Relaxed structures: Ti2V11

One point defect at a time was put into Ti2V11: Ti vacancy; V vacancy (6-fold site); V vacancy (16-fold site). The perfect cell has 52 atoms. Its lattice was held, and the atoms relaxed.

Ti2V11 (R-3m), relaxed in r2SCAN:
{"group": "R-3m", "cell": {"a": 4.906, "c": 26.317}, "sites": [["Ti", "6c", 0, 0, 0.1668], ["V", "3a", 0, 0, 0], ["V", "6c", 0, 0, 0.3516], ["V", "6c", 0, 0, 0.4569], ["V", "18h", 0.0053, 0.5027, 0.407]]}

Ti2V11 (R-3m), relaxed in PBEsol:
{"group": "R-3m", "cell": {"a": 4.864, "c": 26.166}, "sites": [["Ti", "6c", 0, 0, 0.1667], ["V", "3a", 0, 0, 0], ["V", "6c", 0, 0, 0.3515], ["V", "6c", 0, 0, 0.4568], ["V", "18h", 0.0054, 0.5027, 0.4072]]}

Ti2V11 (R-3m), relaxed in r2SCAN+rVV10:
{"group": "R-3m", "cell": {"a": 4.892, "c": 26.26}, "sites": [["Ti", "6c", 0, 0, 0.1668], ["V", "3a", 0, 0, 0], ["V", "6c", 0, 0, 0.3515], ["V", "6c", 0, 0, 0.4568], ["V", "18h", 0.0053, 0.5026, 0.407]]}

A neutral Ti vacancy in Ti2V11 (R-3m), 52-atom cell, relaxed in r2SCAN:
{"group": "R3m", "cell": {"a": 9.812, "c": 26.317}, "sites": [["Ti", "3a", 0, 0, 0.1662], ["Ti", "9b", 0.1674, 0.3348, 0.1665], ["Ti", "9b", 0.1771, 0.3542, 0.5002], ["V", "3a", 0, 0, 0.3538], ["V", "3a", 0, 0, 0.4559], ["V", "3a", 0, 0, 0.5436], ["V", "3a", 0, 0, 0.6473], ["V", "3a", 0, 0, 0.998], ["V", "9b", 0.0822, 0.1643, 0.2601], ["V", "9b", 0.0854, 0.1709, 0.0728], ["V", "9b", 0.1606, 0.0803, 0.74], ["V", "9b", 0.167, 0.3339, 0.6843], ["V", "9b", 0.1673, 0.3346, 0.3337], ["V", "9b", 0.1675, 0.3349, 0.9819], ["V", "9b", 0.1701, 0.085, 0.9262], ["V", "9b", 0.1739, 0.3479, 0.7906], ["V", "9b", 0.1756, 0.3512, 0.8769], ["V", "18c", 0, 0.2533, 0.4085], ["V", "18c", 0.0035, 0.2543, 0.5919]]}

A neutral Ti vacancy in Ti2V11 (R-3m), 52-atom cell, relaxed in PBEsol:
{"group": "R3m", "cell": {"a": 9.728, "c": 26.166}, "sites": [["Ti", "3a", 0, 0, 0.1663], ["Ti", "9b", 0.1678, 0.3356, 0.1666], ["Ti", "9b", 0.1782, 0.3564, 0.5001], ["V", "3a", 0, 0, 0.3535], ["V", "3a", 0, 0, 0.4562], ["V", "3a", 0, 0, 0.5434], ["V", "3a", 0, 0, 0.6475], ["V", "3a", 0, 0, 0.9986], ["V", "9b", 0.0822, 0.1645, 0.2599], ["V", "9b", 0.0856, 0.1711, 0.0733], ["V", "9b", 0.1604, 0.0802, 0.7402], ["V", "9b", 0.167, 0.3339, 0.6842], ["V", "9b", 0.1673, 0.3345, 0.9821], ["V", "9b", 0.1673, 0.3346, 0.3337], ["V", "9b", 0.169, 0.0845, 0.9256], ["V", "9b", 0.1736, 0.3471, 0.7904], ["V", "9b", 0.1751, 0.3502, 0.8769], ["V", "18c", 0.0038, 0.254, 0.5918], ["V", "18c", 0.0808, 0.414, 0.0753]]}

A neutral Ti vacancy in Ti2V11 (R-3m), 52-atom cell, relaxed in r2SCAN+rVV10:
{"group": "R3m", "cell": {"a": 9.784, "c": 26.26}, "sites": [["Ti", "3a", 0, 0, 0.1663], ["Ti", "9b", 0.1676, 0.3351, 0.1666], ["Ti", "9b", 0.1774, 0.3547, 0.5001], ["V", "3a", 0, 0, 0.3537], ["V", "3a", 0, 0, 0.4559], ["V", "3a", 0, 0, 0.5434], ["V", "3a", 0, 0, 0.6475], ["V", "3a", 0, 0, 0.998], ["V", "9b", 0.0822, 0.1644, 0.2601], ["V", "9b", 0.0853, 0.1707, 0.0729], ["V", "9b", 0.1605, 0.0802, 0.7401], ["V", "9b", 0.1669, 0.3338, 0.6842], ["V", "9b", 0.1672, 0.3344, 0.3337], ["V", "9b", 0.1674, 0.3348, 0.9819], ["V", "9b", 0.1697, 0.0849, 0.9259], ["V", "9b", 0.1735, 0.3471, 0.7907], ["V", "9b", 0.1754, 0.3508, 0.8769], ["V", "18c", 0.0037, 0.254, 0.5919], ["V", "18c", 0.0801, 0.4135, 0.0751]]}

A neutral V vacancy (6-fold site) in Ti2V11 (R-3m), 52-atom cell, relaxed in r2SCAN:
{"group": "R-3m", "cell": {"a": 9.812, "c": 26.317}, "sites": [["Ti", "6c", 0, 0, 0.1547], ["Ti", "18h", 0.0004, 0.5002, 0.8308], ["V", "6c", 0, 0, 0.3499], ["V", "6c", 0, 0, 0.456], ["V", "9e", 0, 0.5, 0], ["V", "18h", 0.0021, 0.5011, 0.5442], ["V", "18h", 0.0202, 0.5101, 0.3534], ["V", "18h", 0.0807, 0.1613, 0.0567], ["V", "18h", 0.0827, 0.1654, 0.2552], ["V", "36i", 0.0046, 0.2536, 0.5928]]}

A neutral V vacancy (6-fold site) in Ti2V11 (R-3m), 52-atom cell, relaxed in PBEsol:
{"group": "R-3m", "cell": {"a": 9.728, "c": 26.166}, "sites": [["Ti", "6c", 0, 0, 0.1559], ["Ti", "18h", 0.001, 0.5005, 0.831], ["V", "6c", 0, 0, 0.3505], ["V", "6c", 0, 0, 0.4563], ["V", "9e", 0, 0.5, 0], ["V", "18h", 0.003, 0.5015, 0.544], ["V", "18h", 0.0197, 0.5098, 0.3529], ["V", "18h", 0.0807, 0.1614, 0.0573], ["V", "18h", 0.0825, 0.165, 0.2556], ["V", "36i", 0.0047, 0.2541, 0.5924]]}

A neutral V vacancy (6-fold site) in Ti2V11 (R-3m), 52-atom cell, relaxed in r2SCAN+rVV10:
{"group": "R-3m", "cell": {"a": 9.784, "c": 26.26}, "sites": [["Ti", "6c", 0, 0, 0.1547], ["Ti", "18h", 0.0005, 0.5003, 0.8308], ["V", "6c", 0, 0, 0.3499], ["V", "6c", 0, 0, 0.4562], ["V", "9e", 0, 0.5, 0], ["V", "18h", 0.0024, 0.5012, 0.5442], ["V", "18h", 0.0201, 0.5101, 0.3535], ["V", "18h", 0.0807, 0.1614, 0.0567], ["V", "18h", 0.0827, 0.1655, 0.2551], ["V", "36i", 0.0047, 0.2535, 0.5928]]}

A neutral V vacancy (16-fold site) in Ti2V11 (R-3m), 52-atom cell, relaxed in r2SCAN:
{"group": "R3m", "cell": {"a": 9.812, "c": 26.317}, "sites": [["Ti", "3a", 0, 0, 0.3321], ["Ti", "3a", 0, 0, 0.6687], ["Ti", "9b", 0.0016, 0.5008, 0.3332], ["Ti", "9b", 0.1677, 0.3355, 0.9991], ["V", "3a", 0, 0, 0.0346], ["V", "3a", 0, 0, 0.5005], ["V", "3a", 0, 0, 0.852], ["V", "3a", 0, 0, 0.9591], ["V", "9b", 0.0016, 0.5008, 0.0442], ["V", "9b", 0.0031, 0.5015, 0.1489], ["V", "9b", 0.0055, 0.5027, 0.5], ["V", "9b", 0.0829, 0.1657, 0.7606], ["V", "9b", 0.0848, 0.1695, 0.5753], ["V", "9b", 0.1631, 0.0815, 0.2396], ["V", "9b", 0.1677, 0.3355, 0.2901], ["V", "9b", 0.1708, 0.0854, 0.4262], ["V", "9b", 0.1736, 0.3473, 0.1865], ["V", "18c", 0.0032, 0.2534, 0.0924], ["V", "18c", 0.083, 0.4145, 0.5731]]}

A neutral V vacancy (16-fold site) in Ti2V11 (R-3m), 52-atom cell, relaxed in PBEsol:
{"group": "R3m", "cell": {"a": 9.728, "c": 26.166}, "sites": [["Ti", "3a", 0, 0, 0.1686], ["Ti", "3a", 0, 0, 0.8324], ["Ti", "9b", 0.0009, 0.5004, 0.8333], ["Ti", "9b", 0.1675, 0.3349, 0.499], ["V", "3a", 0, 0, 0.0005], ["V", "3a", 0, 0, 0.3519], ["V", "3a", 0, 0, 0.4581], ["V", "3a", 0, 0, 0.5361], ["V", "9b", 0.001, 0.5005, 0.5443], ["V", "9b", 0.003, 0.5015, 0.649], ["V", "9b", 0.004, 0.502, 0.9999], ["V", "9b", 0.0829, 0.1658, 0.2604], ["V", "9b", 0.0847, 0.1694, 0.0755], ["V", "9b", 0.1627, 0.0814, 0.7398], ["V", "9b", 0.1674, 0.3347, 0.7902], ["V", "9b", 0.1704, 0.0852, 0.9257], ["V", "9b", 0.1729, 0.3458, 0.6861], ["V", "18c", 0.0036, 0.2524, 0.5924], ["V", "18c", 0.0833, 0.4147, 0.0734]]}

A neutral V vacancy (16-fold site) in Ti2V11 (R-3m), 52-atom cell, relaxed in r2SCAN+rVV10:
{"group": "R3m", "cell": {"a": 9.784, "c": 26.26}, "sites": [["Ti", "3a", 0, 0, 0.332], ["Ti", "3a", 0, 0, 0.6688], ["Ti", "9b", 0.0013, 0.5006, 0.3333], ["Ti", "9b", 0.1677, 0.3354, 0.9991], ["V", "3a", 0, 0, 0.0349], ["V", "3a", 0, 0, 0.5006], ["V", "3a", 0, 0, 0.852], ["V", "3a", 0, 0, 0.9589], ["V", "9b", 0.0016, 0.5008, 0.0442], ["V", "9b", 0.0031, 0.5015, 0.1489], ["V", "9b", 0.0046, 0.5023, 0.4999], ["V", "9b", 0.0829, 0.1659, 0.7606], ["V", "9b", 0.0848, 0.1695, 0.5754], ["V", "9b", 0.1627, 0.0814, 0.2393], ["V", "9b", 0.1677, 0.3354, 0.2901], ["V", "9b", 0.1705, 0.0852, 0.426], ["V", "9b", 0.1735, 0.347, 0.1865], ["V", "18c", 0.0035, 0.2526, 0.0925], ["V", "18c", 0.0832, 0.4147, 0.5732]]}
